Relaxed structures: Ni3Au2CuSn6

One point defect at a time was put into Ni3Au2CuSn6: Ni-on-Au antisite; Au interstitial. The perfect cell has 36 atoms. Its lattice was held, and the atoms relaxed.

A neutral Ni-on-Au antisite in Ni3Au2CuSn6 (P-31m), 36-atom cell, relaxed in r2SCAN:
{"group": "R32", "cell": {"a": 12.265, "c": 15.753}, "sites": [["Au", "6c", 0, 0, 0.1671], ["Au", "9e", 0, 0.6657, 0.5], ["Cu", "9e", 0, 0.3351, 0.5], ["Ni", "3a", 0, 0, 0], ["Ni", "3b", 0, 0, 0.5], ["Ni", "6c", 0, 0, 0.3362], ["Ni", "9d", 0, 0.3379, 0], ["Ni", "9d", 0, 0.6612, 0], ["Sn", "18f", 0.1024, 0.2144, 0.4129], ["Sn", "18f", 0.1079, 0.5505, 0.7383], ["Sn", "18f", 0.1085, 0.2236, 0.7386]]}

A neutral Ni-on-Au antisite in Ni3Au2CuSn6 (P-31m), 36-atom cell, relaxed in PBEsol:
{"group": "R32", "cell": {"a": 12.206, "c": 15.648}, "sites": [["Au", "6c", 0, 0, 0.167], ["Au", "9e", 0, 0.6656, 0.5], ["Cu", "9e", 0, 0.335, 0.5], ["Ni", "3a", 0, 0, 0], ["Ni", "3b", 0, 0, 0.5], ["Ni", "6c", 0, 0, 0.3361], ["Ni", "9d", 0, 0.338, 0], ["Ni", "9d", 0, 0.6611, 0], ["Sn", "18f", 0.1027, 0.2147, 0.4133], ["Sn", "18f", 0.1077, 0.5503, 0.7388], ["Sn", "18f", 0.1084, 0.2236, 0.7392]]}

A neutral Ni-on-Au antisite in Ni3Au2CuSn6 (P-31m), 36-atom cell, relaxed in r2SCAN+rVV10:
{"group": "R32", "cell": {"a": 12.21, "c": 15.679}, "sites": [["Au", "6c", 0, 0, 0.167], ["Au", "9e", 0, 0.6656, 0.5], ["Cu", "9e", 0, 0.3352, 0.5], ["Ni", "3a", 0, 0, 0], ["Ni", "3b", 0, 0, 0.5], ["Ni", "6c", 0, 0, 0.3361], ["Ni", "9d", 0, 0.338, 0], ["Ni", "9d", 0, 0.661, 0], ["Sn", "18f", 0.1025, 0.2146, 0.4131], ["Sn", "18f", 0.1078, 0.5504, 0.7384], ["Sn", "18f", 0.1084, 0.2235, 0.7388]]}

A neutral Au interstitial in Ni3Au2CuSn6 (P-31m), 36-atom cell, relaxed in r2SCAN:
37
Lattice="-3.5406 6.1326 5.251 -3.5406 -6.1326 5.251 7.0813 0 5.251" pbc="T T T"
Au 0.099 0 2.566
Cu -2.32 0 3.835
Sn 2.404 0 4.124
Sn -1.028 -2.173 4.159
Sn -1.028 2.173 4.159
Ni -3.46 -1.962 5.183
Ni 0.007 0 5.238
Ni -3.46 1.962 5.183
Sn -2.308 -4.088 6.292
Sn 4.786 0 6.27
Sn -2.308 4.088 6.292
Sn 1.219 -2 6.363
Sn 1.219 2 6.363
Sn -2.226 0 6.531
Au -3.479 -2.059 7.821
Au 3.602 -2.105 7.816
Cu 0.062 0 7.828
Au -3.479 2.059 7.821
Au 3.602 2.105 7.816
Au 0.043 -4.066 7.851
Au 0.043 4.066 7.851
Sn 2.442 -4.103 9.336
Sn -1.096 -1.991 9.332
Sn -4.698 0 9.306
Sn 2.211 0 9.279
Sn -1.096 1.991 9.332
Sn 2.442 4.103 9.336
Ni 0.059 -4.075 10.458
Ni -3.431 -1.968 10.491
Ni 0.018 0 10.511
Ni -3.431 1.968 10.491
Ni 0.059 4.075 10.458
Sn 1.237 -1.993 11.589
Sn 1.237 1.993 11.589
Sn -2.241 0 11.694
Cu 0.076 0 13.099
Ni 0.056 0 15.641

A neutral Au interstitial in Ni3Au2CuSn6 (P-31m), 36-atom cell, relaxed in PBEsol:
37
Lattice="-3.5235 6.1029 5.2161 -3.5235 -6.1029 5.2161 7.047 0 5.2161" pbc="T T T"
Au 0.088 0 2.549
Cu -2.309 0 3.817
Sn -1.021 -2.166 4.127
Sn 2.39 0 4.084
Sn -1.021 2.166 4.127
Ni -3.445 -1.947 5.149
Ni -3.445 1.947 5.149
Ni 0.007 0 5.203
Sn 4.761 0 6.229
Sn -2.298 -4.07 6.257
Sn 1.214 -1.99 6.332
Sn 1.214 1.99 6.332
Sn -2.298 4.07 6.257
Sn -2.215 0 6.494
Au 0.038 -4.043 7.799
Au -3.46 -2.051 7.769
Au 3.594 -2.088 7.764
Cu 0.058 0 7.775
Au -3.46 2.051 7.769
Au 3.594 2.088 7.764
Au 0.038 4.043 7.799
Sn -4.677 0 9.231
Sn 2.196 0 9.205
Sn 2.431 -4.083 9.259
Sn -1.089 -1.978 9.261
Sn -1.089 1.978 9.261
Sn 2.431 4.083 9.259
Ni 0.058 -4.053 10.388
Ni -3.411 -1.951 10.421
Ni 0.016 0 10.442
Ni -3.411 1.951 10.421
Ni 0.058 4.053 10.388
Sn 1.23 -1.98 11.524
Sn 1.23 1.98 11.524
Sn -2.227 0 11.637
Cu 0.078 0 13.014
Ni 0.055 0 15.538

A neutral Au interstitial in Ni3Au2CuSn6 (P-31m), 36-atom cell, relaxed in r2SCAN+rVV10:
37
Lattice="-3.5247 6.105 5.2263 -3.5247 -6.105 5.2263 7.0494 0 5.2263" pbc="T T T"
Au 0.097 0 2.554
Cu -2.309 0 3.817
Sn -1.022 -2.164 4.139
Sn 2.393 0 4.103
Sn -1.022 2.164 4.139
Ni -3.445 -1.952 5.159
Ni 0.007 0 5.214
Ni -3.445 1.952 5.159
Sn 4.764 0 6.24
Sn -2.298 -4.07 6.263
Sn 1.213 -1.991 6.337
Sn 1.213 1.991 6.337
Sn -2.298 4.07 6.263
Sn -2.216 0 6.503
Au 0.041 -4.048 7.814
Au -3.463 -2.052 7.784
Au 3.589 -2.095 7.78
Cu 0.061 0 7.791
Au -3.463 2.052 7.784
Au 3.589 2.095 7.78
Au 0.041 4.048 7.814
Sn 2.2 0 9.231
Sn 2.431 -4.085 9.288
Sn -1.09 -1.98 9.284
Sn -4.678 0 9.257
Sn -1.09 1.98 9.284
Sn 2.431 4.085 9.288
Ni 0.058 -4.055 10.409
Ni -3.414 -1.956 10.442
Ni -3.414 1.956 10.442
Ni 0.058 4.055 10.409
Ni 0.017 0 10.461
Sn 1.231 -1.982 11.538
Sn 1.231 1.982 11.538
Sn -2.229 0 11.647
Cu 0.077 0 13.038
Ni 0.056 0 15.569
